Computed properties of In4AlGaP4As2 (Cm)

In4AlGaP4As2 was derived from In2GaP2As (Cm; itself made from InP by substitution) by replacing 50% of the Ga by Al in an ordered pattern.

The geometry is from PBE (VASP, 450 eV cutoff) under symmetry constraints. Single-point runs followed with the hybrid HSE06@PBE (GPAW). Values from the machine-learned potential PET-OMAD-S follow a separate relaxation.

Computing times, on virtual CPUs of a shared server
Method | k-points | One run
PBE (VASP) | 7×7×3 | not given
r2SCAN+D3(BJ) (GPAW) | 7×7×3 | 19 min on 8 CPUs
HSE06@PBE (GPAW) | 4×4×2 | 12 min on 4 CPUs
PET-OMAD-S | n/a | under 1 s on 1 CPU
One run is the wall time to compute the 12-atom cell from scratch, at fixed geometry with those k-points, plus any analysis of its bands, orbitals and charges, which differs between methods.

The formation energy's elemental references include orthorhombic P.

data_In4AlGaP4As2
_symmetry_space_group_name_H-M 'Cm'
_symmetry_Int_Tables_number 8
_cell_length_a 18.124
_cell_length_b 4.155
_cell_length_c 8.321
_cell_angle_alpha 90
_cell_angle_beta 103.24
_cell_angle_gamma 90
loop_
_atom_site_label
_atom_site_fract_x
_atom_site_fract_y
_atom_site_fract_z
P1 0.5891 0 0.0333
P2 0.9198 0 0.2054
P3 0.2566 0 0.3874
P4 0.9043 0 0.7075
Al1 0.3312 0 0.6648
Ga1 0.6668 0 0.836
As1 0.2464 0 0.8635
As2 0.5846 0 0.5544
In1 0.0019 0 0.9915
In2 0.3353 0 0.1656
In3 0.6705 0 0.3345
In4 0.9936 0 0.506

At 0 K, PET-OMAD-S finds no imaginary vibration in a supercell of 24 atoms.

Property | Method and value
Band gap (eV) | PBE gives 0.45, HSE06@PBE gives 1.10
Formation energy (eV/atom) | PBE gives −0.301, PET-OMAD-S gives −0.268
Volume per atom (Å³) | PBE gives 25.41, PET-OMAD-S gives 24.46
Bulk modulus (GPa) | PET-OMAD-S gives 64
Harmonic-mean electron mass (m_e) | PBE gives 0.042

In PBE the gap is direct; the valence edge is mainly As p and P p; the conduction edge is mainly In s and P s. The tight-binding model GFN1-xTB has no result, as it failed a test of convergence.